Relaxed structures: La2O3

Films of La2O3 were cut with (0001) or (10-11) faces. Each has the bulk's composition, and bare surfaces. The in-plane lattice was held at the bulk's, and all atoms relaxed.

The (10-11) surface of La2O3 (P-3m1), 8.9 Å film, relaxed in PBEsol (VASP):
15
Lattice="3.9046 0 0 -1.9523 6.9186 0 0 0 21.3861" pbc="T T F"
La 0 6.897 6.772
O 0 4.697 7.405
O 1.952 6.612 7.668
O 1.952 1.749 8.18
La 1.952 4.215 8.596
La 0 1.139 9.698
O 1.952 5.725 10.325
O 0 3.305 10.693
O 1.952 0.886 11.061
La 0 5.472 11.688
La 1.952 2.396 12.79
O 1.952 4.862 13.206
O 0 6.917 13.718
O 0 1.914 13.982
La 1.952 6.633 14.614
